Relaxed structures: Fe2PdNi

Superlattices of Fe2PdNi and Fe2PtNi were built with (001) interfaces. Each has n planes of Pd and then n of Pt, and n was varied. Each stands free: its atoms and lattice relaxed, so the two kinds of layer share one in-plane lattice. The two pure crystals are given unstrained, in the same structure.

Fe4PdPtNi2 (P4/mmm), 2 + 2 superlattice, spin-polarized, relaxed in PBEsol (Quantum ESPRESSO):
{"group": "P4/mmm", "cell": {"a": 3.628, "c": 14.691}, "sites": [["Fe", "2e", 0, 0.5, 0.5], ["Fe", "2f", 0, 0.5, 0], ["Fe", "4i", 0, 0.5, 0.2505], ["Ni", "2h", 0.5, 0.5, 0.1253], ["Ni", "2h", 0.5, 0.5, 0.3753], ["Pd", "2g", 0, 0, 0.3755], ["Pt", "2g", 0, 0, 0.1256]]}
